Relaxed structures: BaAl2PbO6

Hydrostatic pressure was applied to BaAl2PbO6. The atoms and the lattice relaxed at each pressure.

BaAl2PbO6 (R32), at 3 GPa, relaxed in PBE (VASP):
{"group": "R32", "cell": {"a": 5.43, "c": 13.466}, "sites": [["Al", "6c", 0, 0, 0.2568], ["Ba", "3a", 0, 0, 0], ["O", "9d", 0, 0.473, 0], ["O", "9e", 0, 0.5896, 0.5], ["Pb", "3b", 0, 0, 0.5]]}

BaAl2PbO6 (R32), at 6 GPa, relaxed in PBE (VASP):
{"group": "R32", "cell": {"a": 5.401, "c": 13.368}, "sites": [["Al", "6c", 0, 0, 0.2562], ["Ba", "3a", 0, 0, 0], ["O", "9d", 0, 0.4734, 0], ["O", "9e", 0, 0.5883, 0.5], ["Pb", "3b", 0, 0, 0.5]]}

BaAl2PbO6 (R32), at 12 GPa, relaxed in PBE (VASP):
{"group": "R32", "cell": {"a": 5.347, "c": 13.196}, "sites": [["Al", "6c", 0, 0, 0.2552], ["Ba", "3a", 0, 0, 0], ["O", "9d", 0, 0.474, 0], ["O", "9e", 0, 0.5862, 0.5], ["Pb", "3b", 0, 0, 0.5]]}
